Relaxed structures: TiCoIrAl

In TiCoIrAl, every Al atom was replaced by Cu, Ag or Pt. Each began in the structure of TiCoIrAl, and the atoms and the lattice relaxed within its symmetry.

TiCoIrCu (P4222), spin-polarized, relaxed in PBEsol:
{"group": "P4_222", "cell": {"a": 5.868, "c": 5.899}, "sites": [["Co", "4o", 0.2534, 0.2534, 0.75], ["Cu", "2b", 0.5, 0.5, 0], ["Cu", "2c", 0, 0.5, 0], ["Ir", "4n", 0.2506, 0.2506, 0.25], ["Ti", "2a", 0, 0, 0], ["Ti", "2d", 0, 0.5, 0.5]]}

TiCoIrAg (P4222), spin-polarized, unstable to distortion according to a learned potential, relaxed in PBEsol:
{"group": "P4_222", "cell": {"a": 6.228, "c": 5.829}, "sites": [["Ag", "2b", 0.5, 0.5, 0], ["Ag", "2c", 0, 0.5, 0], ["Co", "4o", 0.2376, 0.2376, 0.75], ["Ir", "4n", 0.2321, 0.2321, 0.25], ["Ti", "2a", 0, 0, 0], ["Ti", "2d", 0, 0.5, 0.5]]}

TiCoIrPt (P4222), spin-polarized, unstable to distortion according to a learned potential, relaxed in PBEsol:
{"group": "P4_222", "cell": {"a": 6.344, "c": 5.536}, "sites": [["Co", "4o", 0.254, 0.254, 0.75], ["Ir", "4n", 0.2301, 0.2301, 0.25], ["Pt", "2b", 0.5, 0.5, 0], ["Pt", "2c", 0, 0.5, 0], ["Ti", "2a", 0, 0, 0], ["Ti", "2d", 0, 0.5, 0.5]]}

TiCoIrCu (P4222), held on the lattice of TiCoIrAl, spin-polarized, relaxed in r2SCAN (doubtful):
{"group": "P4_222", "cell": {"a": 5.998, "c": 6.009}, "sites": [["Co", "4o", 0.2595, 0.2595, 0.75], ["Cu", "2b", 0.5, 0.5, 0], ["Cu", "2c", 0, 0.5, 0], ["Ir", "4n", 0.2461, 0.2461, 0.25], ["Ti", "2a", 0, 0, 0], ["Ti", "2d", 0, 0.5, 0.5]]}

TiCoIrCu (P4222), held on the lattice of TiCoIrAl, spin-polarized, relaxed in PBEsol:
{"group": "P4_222", "cell": {"a": 5.951, "c": 5.963}, "sites": [["Co", "4o", 0.2535, 0.2535, 0.75], ["Cu", "2b", 0.5, 0.5, 0], ["Cu", "2c", 0, 0.5, 0], ["Ir", "4n", 0.2494, 0.2494, 0.25], ["Ti", "2a", 0, 0, 0], ["Ti", "2d", 0, 0.5, 0.5]]}
